Relaxed structures: FeMoPSb

The amount of W in FeMoPSb was varied, by putting it in place of one Mo atom (site 2 of 2) in cells of 32 and 16 atoms. In each cell the atoms and the lattice relaxed.

W substituting for Mo (site 2 of 2) in FeMoPSb (Pm), 12.5% W, spin-polarized, relaxed in PBE:
32
Lattice="-6.0642 0 -6.2551 6.0779 0 -6.2661 -6.071 -6.6265 0.0055" pbc="T T T"
Mo -2.759 -4.97 -10.614
Mo -2.791 -1.657 -10.601
Sb -4.868 -6.622 -9.704
Sb -4.868 -3.318 -9.704
P -7.273 -4.97 -8.769
P -1.197 -4.97 -8.755
P -1.169 -1.652 -8.766
Fe -2.727 -3.278 -8.202
Fe -2.729 -0.026 -8.203
Fe 3.344 -0.035 -8.208
Fe -6.246 -6.561 -7.413
Fe -6.246 -3.379 -7.413
Fe -0.176 -3.337 -7.435
Sb -4.203 -4.97 -6.812
Sb -4.249 -1.664 -6.802
Sb 1.822 -1.649 -6.808
P -7.987 -3.298 -5.999
P -1.897 -3.307 -5.99
P -1.916 -0.015 -6.005
P 4.174 -0.006 -5.995
W -6.357 -4.97 -5.079
Mo -0.26 -4.97 -5.08
Mo -6.334 -1.658 -5.069
Mo -0.263 -1.655 -5.075
Mo -2.794 -4.97 -4.349
Mo -2.798 -1.656 -4.34
Sb -4.875 -6.626 -3.445
Sb -4.875 -3.314 -3.445
P -1.176 -1.662 -2.506
Fe -2.735 -3.287 -1.943
Fe -6.254 -6.602 -1.168
Sb -4.232 -4.97 -0.552

W substituting for Mo (site 2 of 2) in FeMoPSb (Pm), 25% W, spin-polarized, relaxed in PBE:
16
Lattice="0 -6.6279 0 6.0726 -3.3139 -0.0058 -0.0072 3.3139 6.2467" pbc="T T T"
P 4.153 -6.631 0.239
P 4.153 -3.311 0.239
Mo 5.799 -8.285 1.159
W 5.779 -4.971 1.198
Mo 3.335 -4.971 1.906
Mo 3.25 -1.657 1.899
Sb 1.191 -3.331 2.81
Sb 1.191 0.017 2.81
P 4.859 -1.657 3.707
P 4.924 -4.971 3.813
Fe 3.332 -3.322 4.301
Fe 3.332 0.008 4.301
Fe 5.871 -6.777 5.077
Fe 5.871 -3.165 5.077
Sb 1.784 -1.657 5.682
Sb 1.847 1.657 5.698
